Relaxed structures: Mn4Se3Te

A uniaxial stress strained Mn4Se3Te along [100]. Positive strain is tensile. Indices refer to the conventional cell of the ordered crystal (Pmm2). On the hexagonal axes of the simpler crystal in which Se and Te aren't told apart, [100] is of the type <11-20>. The atoms and the rest of the lattice relaxed, so that the only stress is the imposed one.

Mn4Se3Te (Pmm2), -1.2% uniaxial strain along [100], spin-polarized, relaxed in PBE (GPAW):
{"group": "Pmm2", "cell": {"a": 3.811, "b": 6.253, "c": 6.71}, "sites": [["Mn", "2g", 0, 0.2598, 0.9878], ["Mn", "2h", 0.5, 0.2567, 0.5095], ["Se", "1a", 0, 0, 0.6691], ["Se", "1b", 0, 0.5, 0.3375], ["Se", "1d", 0.5, 0.5, 0.8315], ["Te", "1c", 0.5, 0, 0.1674]]}

Mn4Se3Te (Pmm2), -2.4% uniaxial strain along [100], spin-polarized, relaxed in PBE (GPAW):
{"group": "Pmm2", "cell": {"a": 3.764, "b": 6.272, "c": 6.737}, "sites": [["Mn", "2g", 0, 0.2403, 0.9873], ["Mn", "2h", 0.5, 0.2432, 0.5095], ["Se", "1a", 0, 0, 0.3376], ["Se", "1b", 0, 0.5, 0.6696], ["Se", "1c", 0.5, 0, 0.8308], ["Te", "1d", 0.5, 0.5, 0.1683]]}

Mn4Se3Te (Pmm2), -3.6% uniaxial strain along [100], spin-polarized, relaxed in PBE (GPAW):
{"group": "Pmm2", "cell": {"a": 3.718, "b": 6.292, "c": 6.76}, "sites": [["Mn", "2g", 0, 0.2595, 0.9869], ["Mn", "2h", 0.5, 0.2569, 0.5096], ["Se", "1a", 0, 0, 0.6701], ["Se", "1b", 0, 0.5, 0.3375], ["Se", "1d", 0.5, 0.5, 0.8302], ["Te", "1c", 0.5, 0, 0.1692]]}

Mn4Se3Te (Pmm2), -3.6% uniaxial strain along [100], other dimensions held, spin-polarized, relaxed in PBE (GPAW):
{"group": "Pmm2", "cell": {"a": 3.718, "b": 6.233, "c": 6.688}, "sites": [["Mn", "2g", 0, 0.2602, 0.9876], ["Mn", "2h", 0.5, 0.2567, 0.5097], ["Se", "1a", 0, 0, 0.6699], ["Se", "1b", 0, 0.5, 0.3365], ["Se", "1d", 0.5, 0.5, 0.8301], ["Te", "1c", 0.5, 0, 0.1688]]}
